Relaxed structures: FeCoPd2P2

In FeCoPd2P2, a fraction x of the P atoms was replaced by As. Every composition used one cell of 12 atoms with 4 of these sites, and the atoms and the lattice relaxed.

FeCoPd2P2 (P-4m2), relaxed in r2SCAN:
{"group": "P-4m2", "cell": {"a": 3.61, "c": 5.762}, "sites": [["Co", "1b", 0.5, 0.5, 0], ["Fe", "1a", 0, 0, 0], ["P", "2g", 0, 0.5, 0.2133], ["Pd", "2g", 0, 0.5, 0.613]]}

FeCoPd2P2 (P-4m2), relaxed in PBEsol:
{"group": "P-4m2", "cell": {"a": 3.578, "c": 5.739}, "sites": [["Co", "1b", 0.5, 0.5, 0], ["Fe", "1a", 0, 0, 0], ["P", "2g", 0, 0.5, 0.2171], ["Pd", "2g", 0, 0.5, 0.6171]]}

FeCoPd2P2 (P-4m2), relaxed in HSE06:
{"group": "P-4m2", "cell": {"a": 3.589, "c": 5.707}, "sites": [["Co", "1b", 0.5, 0.5, 0], ["Fe", "1a", 0, 0, 0], ["P", "2g", 0, 0.5, 0.2113], ["Pd", "2g", 0, 0.5, 0.6124]]}

Fe2Co2Pd4AsP3 (Fmm2), relaxed in PBEsol:
{"group": "Fmm2", "cell": {"a": 7.18, "b": 7.22, "c": 11.639}, "sites": [["As", "4a", 0, 0, 0.3638], ["Co", "8d", 0.2474, 0, 0.7459], ["Fe", "8c", 0, 0.247, 0.7473], ["P", "4a", 0, 0, 0.8567], ["P", "8b", 0.25, 0.25, 0.1412], ["Pd", "4a", 0, 0, 0.0565], ["Pd", "4a", 0, 0, 0.5674], ["Pd", "8b", 0.25, 0.25, 0.4434]]}

Fe2Co2Pd4AsP3 (Fmm2), relaxed in HSE06:
{"group": "Fmm2", "cell": {"a": 7.192, "b": 7.249, "c": 11.588}, "sites": [["As", "4a", 0, 0, 0.3615], ["Co", "8d", 0.2474, 0, 0.7455], ["Fe", "8c", 0, 0.2469, 0.7471], ["P", "4a", 0, 0, 0.8535], ["P", "8b", 0.25, 0.25, 0.1441], ["Pd", "4a", 0, 0, 0.0538], ["Pd", "4a", 0, 0, 0.5657], ["Pd", "8b", 0.25, 0.25, 0.446]]}

FeCoPd2AsP (I212121), relaxed in PBEsol:
{"group": "I2_12_12_1", "cell": {"a": 5.107, "b": 5.143, "c": 11.78}, "sites": [["As", "4c", 0, 0.25, 0.3854], ["Co", "4b", 0.25, 0.0061, 0], ["Fe", "4b", 0.25, 0.4936, 0], ["P", "4c", 0, 0.25, 0.893], ["Pd", "4c", 0, 0.25, 0.1829], ["Pd", "4c", 0, 0.25, 0.6958]]}

FeCoPd2AsP (I212121), relaxed in HSE06:
{"group": "I2_12_12_1", "cell": {"a": 5.125, "b": 5.151, "c": 11.74}, "sites": [["As", "4c", 0, 0.25, 0.1121], ["Co", "4b", 0.25, 0.4938, 0.5], ["Fe", "4b", 0.25, 0.0067, 0.5], ["P", "4c", 0, 0.25, 0.6039], ["Pd", "4c", 0, 0.25, 0.315], ["Pd", "4c", 0, 0.25, 0.8015]]}

Fe2Co2Pd4As3P (Fmm2), relaxed in PBEsol:
{"group": "Fmm2", "cell": {"a": 7.253, "b": 7.303, "c": 11.951}, "sites": [["As", "4a", 0, 0, 0.1344], ["As", "8b", 0.25, 0.25, 0.3631], ["Co", "8c", 0, 0.2465, 0.7455], ["Fe", "8d", 0.2466, 0, 0.7469], ["P", "4a", 0, 0, 0.6422], ["Pd", "4a", 0, 0, 0.4481], ["Pd", "4a", 0, 0, 0.9338], ["Pd", "8b", 0.25, 0.25, 0.0653]]}

Fe2Co2Pd4As3P (Fmm2), relaxed in HSE06:
{"group": "Fmm2", "cell": {"a": 7.263, "b": 7.327, "c": 11.926}, "sites": [["As", "4a", 0, 0, 0.1368], ["As", "8b", 0.25, 0.25, 0.3603], ["Co", "8c", 0, 0.2464, 0.7451], ["Fe", "8d", 0.2465, 0, 0.7467], ["P", "4a", 0, 0, 0.6454], ["Pd", "4a", 0, 0, 0.4511], ["Pd", "4a", 0, 0, 0.9361], ["Pd", "8b", 0.25, 0.25, 0.0632]]}

FeCoPd2As2 (P-4m2), spin-polarized, relaxed in r2SCAN (doubtful):
{"group": "P-4m2", "cell": {"a": 3.734, "c": 6.122}, "sites": [["As", "2g", 0, 0.5, 0.2355], ["Co", "1b", 0.5, 0.5, 0], ["Fe", "1a", 0, 0, 0], ["Pd", "2g", 0, 0.5, 0.6368]]}

FeCoPd2As2 (P-4m2), spin-polarized, relaxed in PBEsol:
{"group": "P-4m2", "cell": {"a": 3.657, "c": 6.046}, "sites": [["As", "2g", 0, 0.5, 0.2285], ["Co", "1b", 0.5, 0.5, 0], ["Fe", "1a", 0, 0, 0], ["Pd", "2g", 0, 0.5, 0.6294]]}
